Relaxed structures: SnGePAs

One point defect at a time was put into SnGePAs: Sn-on-P antisite; Ge vacancy; Ge interstitial. The perfect cell has 36 atoms. Its lattice was held, and the atoms relaxed.

A neutral Sn-on-P antisite in SnGePAs (Cm), 36-atom cell, relaxed in PBEsol:
36
Lattice="-0.4523 5.6165 -6.3481 0.4523 5.6165 6.3481 10.038 0 -6.2046" pbc="T T T"
P 6.725 5.616 -10.67
As 8.656 5.616 -7.668
Sn -0.445 5.616 -6.284
Sn 6.553 1.849 -6.186
Sn 6.553 9.384 -6.186
Sn 9.99 3.753 -6.102
Sn 6.46 5.616 -6.077
Sn 9.99 7.48 -6.102
P 3.708 1.844 -4.397
P 0.119 3.742 -4.412
P 0.119 7.491 -4.412
P 3.708 9.389 -4.397
P 7.253 3.714 -4.345
P 7.253 7.519 -4.345
Sn 3.55 5.616 -4.216
Ge 5.156 3.642 -3.161
Ge 5.156 7.591 -3.161
Ge 8.483 1.872 -3.095
Ge 1.096 5.616 -3.057
Ge 8.57 5.616 -3.09
Ge 8.483 9.361 -3.095
As 5.681 1.877 -1.437
As 2.127 3.746 -1.436
As 9.18 3.74 -1.362
As 5.702 5.616 -1.411
As 2.127 7.487 -1.436
As 9.18 7.493 -1.362
As 5.681 9.356 -1.437
Sn 3.474 1.948 0.029
Sn 3.474 9.285 0.029
Sn 3.5 5.616 0.089
P 0.651 5.616 1.909
Ge 1.999 3.746 3.127
Ge 1.999 7.487 3.127
Ge 5.471 5.616 3.157
As 2.63 5.616 4.862

A neutral Ge vacancy in SnGePAs (Cm), 36-atom cell, relaxed in PBEsol:
35
Lattice="-0.4523 5.6165 -6.3481 0.4523 5.6165 6.3481 10.038 0 -6.2046" pbc="T T T"
P 6.728 5.616 -10.675
As 8.693 5.616 -7.72
Sn 6.539 1.878 -6.188
Sn 3.022 3.762 -6.182
Sn -0.428 5.616 -6.193
Sn 6.491 5.616 -6.207
Sn 3.022 7.471 -6.182
Sn 6.539 9.355 -6.188
P 3.682 1.885 -4.359
P 3.682 9.348 -4.359
P 7.166 3.743 -4.339
P 7.166 7.489 -4.339
P 3.569 5.616 -4.235
Ge 5.018 3.794 -3.212
Ge 5.018 7.439 -3.212
Ge 8.498 1.916 -3.126
Ge 8.533 5.616 -3.141
Ge 8.498 9.317 -3.126
As 5.617 1.906 -1.406
As 2.229 3.671 -1.382
As 9.168 3.741 -1.366
As 5.675 5.616 -1.412
As 9.168 7.491 -1.366
As 2.229 7.562 -1.382
As 5.617 9.327 -1.406
Sn 0.02 3.736 0.058
Sn 3.49 5.616 0.103
Sn 0.02 7.497 0.058
P 0.54 1.97 1.881
P 0.623 5.616 1.879
P 0.54 9.263 1.881
Ge 1.973 3.723 3.155
Ge 5.48 5.616 3.215
Ge 1.973 7.51 3.155
As 2.612 5.616 4.912

A neutral Ge interstitial in SnGePAs (Cm), 36-atom cell, relaxed in PBEsol:
37
Lattice="-0.4523 5.6165 -6.3481 0.4523 5.6165 6.3481 10.038 0 -6.2046" pbc="T T T"
Sn 9.491 5.616 -12.185
P 6.746 5.616 -10.732
As 8.73 5.616 -7.704
As 8.671 1.996 -7.568
As 8.671 9.237 -7.568
Sn 2.995 3.77 -6.263
Sn 6.481 5.616 -6.28
Sn 2.995 7.463 -6.263
Sn 10.043 3.765 -6.079
Sn 10.043 7.468 -6.079
P 3.779 1.874 -4.489
P 3.779 9.359 -4.489
P 7.031 3.689 -4.416
P 3.619 5.616 -4.414
P 7.031 7.544 -4.416
P 0.207 3.657 -4.339
P 0.207 7.576 -4.339
Ge 1.717 1.899 -3.244
Ge 4.898 3.679 -3.241
Ge 1.505 5.616 -3.189
Ge 4.898 7.554 -3.241
Ge 1.717 9.334 -3.244
Ge 8.499 1.915 -3.086
Ge 7.475 5.616 -3.144
Ge 8.499 9.318 -3.086
Ge 9.795 5.616 -2.51
As 5.617 1.87 -1.466
As 2.164 3.74 -1.468
As 5.579 5.616 -1.503
As 2.164 7.493 -1.468
As 5.617 9.363 -1.466
Sn 6.815 3.83 0.137
Sn 3.35 5.616 0.13
Sn 6.815 7.403 0.137
P 1.133 5.616 1.76
Ge 5.516 5.616 3.149
As 2.468 5.616 4.952
